Relaxed structures: CdSe

The amount of Ru in CdSe was varied, by putting it in place of one Cd atom in cells of 54, 32 and 16 atoms. In each cell the atoms and the lattice relaxed.

CdSe (Fm-3m), relaxed in LAK (VASP):
{"group": "Fm-3m", "cell": {"a": 5.797}, "sites": [["Cd", "4a", 0, 0, 0], ["Se", "4b", 0, 0, 0.5]]}

Ru substituting for Cd in CdSe (Fm-3m), 3.7% Ru, spin-polarized, relaxed in r2SCAN (our DFT code):
{"group": "Fm-3m", "cell": {"a": 17.009}, "sites": [["Cd", "24e", 0, 0, 0.3347], ["Cd", "32f", 0.1671, 0.1671, 0.3329], ["Cd", "48h", 0, 0.1658, 0.1658], ["Ru", "4a", 0, 0, 0], ["Se", "4b", 0, 0, 0.5], ["Se", "24e", 0, 0, 0.1514], ["Se", "32f", 0.1668, 0.1668, 0.1668], ["Se", "48i", 0, 0.1661, 0.3339]]}

Ru substituting for Cd in CdSe (Fm-3m), 3.7% Ru, spin-polarized, relaxed in PBEsol (our DFT code):
{"group": "Fm-3m", "cell": {"a": 16.845}, "sites": [["Cd", "24e", 0, 0, 0.3351], ["Cd", "32f", 0.167, 0.167, 0.333], ["Cd", "48h", 0, 0.1663, 0.1663], ["Ru", "4a", 0, 0, 0], ["Se", "4b", 0, 0, 0.5], ["Se", "24e", 0, 0, 0.1499], ["Se", "32f", 0.1666, 0.1666, 0.1666], ["Se", "48i", 0, 0.166, 0.334]]}

Ru substituting for Cd in CdSe (Fm-3m), 6.25% Ru, relaxed in r2SCAN (our DFT code):
{"group": "R3", "cell": {"a": 16.034, "c": 9.82}, "sites": [["Cd", "9b", 0.001, 0.248, 0.0012], ["Cd", "9b", 0.0011, 0.7526, 0.0015], ["Cd", "9b", 0.0825, 0.9173, 0.6687], ["Cd", "9b", 0.1651, 0.0824, 0.3293], ["Cd", "9b", 0.1708, 0.3421, 0.3418], ["Ru", "3a", 0, 0, 0.9997], ["Se", "3a", 0, 0, 0.5046], ["Se", "9b", 0.002, 0.5013, 0.4966], ["Se", "9b", 0.0108, 0.756, 0.4848], ["Se", "9b", 0.0739, 0.148, 0.1492], ["Se", "9b", 0.0893, 0.4098, 0.1754], ["Se", "9b", 0.1539, 0.0769, 0.8477]]}

Ru substituting for Cd in CdSe (Fm-3m), 6.25% Ru, relaxed in PBEsol (our DFT code):
{"group": "R3", "cell": {"a": 15.882, "c": 9.726}, "sites": [["Cd", "9b", 0.0005, 0.2485, 0.0003], ["Cd", "9b", 0.0008, 0.7519, 0.0009], ["Cd", "9b", 0.0826, 0.9169, 0.6678], ["Cd", "9b", 0.1654, 0.0825, 0.3301], ["Cd", "9b", 0.1699, 0.34, 0.3399], ["Ru", "3a", 0, 0, 0.9988], ["Se", "3a", 0, 0, 0.5012], ["Se", "9b", 0.0008, 0.5005, 0.4982], ["Se", "9b", 0.0117, 0.7562, 0.4861], ["Se", "9b", 0.0739, 0.1479, 0.1478], ["Se", "9b", 0.0895, 0.41, 0.1774], ["Se", "9b", 0.1509, 0.0754, 0.849]]}

Ru substituting for Cd in CdSe (Fm-3m), 12.5% Ru, relaxed in r2SCAN (our DFT code):
{"group": "Fm-3m", "cell": {"a": 11.231}, "sites": [["Cd", "4b", 0, 0, 0.5], ["Cd", "24d", 0, 0.25, 0.25], ["Ru", "4a", 0, 0, 0], ["Se", "8c", 0.25, 0.25, 0.25], ["Se", "24e", 0, 0, 0.233]]}

Ru substituting for Cd in CdSe (Fm-3m), 12.5% Ru, relaxed in PBEsol (our DFT code):
{"group": "Fm-3m", "cell": {"a": 11.134}, "sites": [["Cd", "4b", 0, 0, 0.5], ["Cd", "24d", 0, 0.25, 0.25], ["Ru", "4a", 0, 0, 0], ["Se", "8c", 0.25, 0.25, 0.25], ["Se", "24e", 0, 0, 0.229]]}

Ru substituting for Cd in CdSe (Fm-3m), 12.5% Ru, relaxed in AM05 (VASP):
{"group": "Fm-3m", "cell": {"a": 11.164}, "sites": [["Cd", "4b", 0, 0, 0.5], ["Cd", "24d", 0, 0.25, 0.25], ["Ru", "4a", 0, 0, 0], ["Se", "8c", 0.25, 0.25, 0.25], ["Se", "24e", 0, 0, 0.2279]]}

Ru substituting for Cd in CdSe (Fm-3m), 12.5% Ru, relaxed in LAK (VASP):
{"group": "Fm-3m", "cell": {"a": 11.465}, "sites": [["Cd", "4b", 0, 0, 0.5], ["Cd", "24d", 0, 0.25, 0.25], ["Ru", "4a", 0, 0, 0], ["Se", "8c", 0.25, 0.25, 0.25], ["Se", "24e", 0, 0, 0.2371]]}
